Relaxed structures: CdSbI

In CdSbI, every Sb atom was replaced by P, As or Bi. Each began in the structure of CdSbI, and the atoms and the lattice relaxed within its symmetry.

CdSbI (P21/m), relaxed in LDA (CP2K):
{"group": "P2_1/m", "cell": {"a": 4.872, "b": 4.257, "c": 10.871, "beta": 102.73}, "sites": [["Cd", "2e", 0.1011, 0.75, 0.2113], ["I", "2e", 0.1938, 0.25, 0.3841], ["Sb", "2e", 0.4592, 0.25, 0.9125]]}

CdPI (started in Cmcm), unstable to distortion according to a learned potential, relaxed in r2SCAN+D3(BJ) (our DFT code):
{"group": "P2_1/m", "cell": {"a": 4.302, "b": 3.866, "c": 11.387, "beta": 100.87}, "sites": [["Cd", "2e", 0.0905, 0.75, 0.1816], ["I", "2e", 0.1806, 0.25, 0.3609], ["P", "2e", 0.4718, 0.25, 0.9435]]}

CdAsI (P21/m), unstable to distortion according to a learned potential, relaxed in r2SCAN+D3(BJ) (our DFT code):
{"group": "P2_1/m", "cell": {"a": 4.47, "b": 4.065, "c": 11.355, "beta": 101.12}, "sites": [["As", "2e", 0.4693, 0.25, 0.9349], ["Cd", "2e", 0.0923, 0.75, 0.1924], ["I", "2e", 0.184, 0.25, 0.3652]]}

CdBiI (P21/m), relaxed in r2SCAN+D3(BJ) (our DFT code):
{"group": "P2_1/m", "cell": {"a": 5.277, "b": 4.407, "c": 9.55, "beta": 103.49}, "sites": [["Bi", "2e", 0.3031, 0.25, 0.9467], ["Cd", "2e", 0.4641, 0.25, 0.6861], ["I", "2e", 0.1889, 0.25, 0.3751]]}

CdBiI (P21/m), relaxed in LDA (CP2K):
{"group": "P2_1/m", "cell": {"a": 5.039, "b": 4.381, "c": 9.4, "beta": 103.32}, "sites": [["Bi", "2e", 0.2964, 0.25, 0.9484], ["Cd", "2e", 0.4608, 0.25, 0.6855], ["I", "2e", 0.179, 0.25, 0.3728]]}

CdAsI (P21/m), held on the lattice of CdSbI, relaxed in rVV10 (our DFT code):
{"group": "P2_1/m", "cell": {"a": 5.004, "b": 4.414, "c": 10.971, "beta": 103.07}, "sites": [["As", "2e", 0.4656, 0.25, 0.9297], ["Cd", "2e", 0.0915, 0.75, 0.1858], ["I", "2e", 0.1801, 0.25, 0.3603]]}

CdAsI (P21/m), held on the lattice of CdSbI, relaxed in r2SCAN+D3(BJ) (our DFT code):
{"group": "P2_1/m", "cell": {"a": 4.938, "b": 4.294, "c": 11.186, "beta": 102.47}, "sites": [["As", "2e", 0.4667, 0.25, 0.9318], ["Cd", "2e", 0.0857, 0.75, 0.1752], ["I", "2e", 0.1688, 0.25, 0.3445]]}
